Relaxed structures: Zn2STe

In Zn2STe, every Zn atom was replaced by Cd or Hg. Each began in the structure of Zn2STe, and the atoms and the lattice relaxed within its symmetry.

Zn2STe (R3m), relaxed in rev-vdW-DF2 (CP2K):
{"group": "R3m", "cell": {"a": 4.114, "c": 20.19}, "sites": [["S", "3a", 0, 0, 0.1244], ["Te", "3a", 0, 0, 0.6265], ["Zn", "3a", 0, 0, 0.2401], ["Zn", "3a", 0, 0, 0.759]]}

Hg2STe (R3m), relaxed in rev-vdW-DF2 (CP2K):
{"group": "R3m", "cell": {"a": 4.465, "c": 22.039}, "sites": [["Hg", "3a", 0, 0, 0.2404], ["Hg", "3a", 0, 0, 0.7583], ["S", "3a", 0, 0, 0.1239], ["Te", "3a", 0, 0, 0.6274]]}
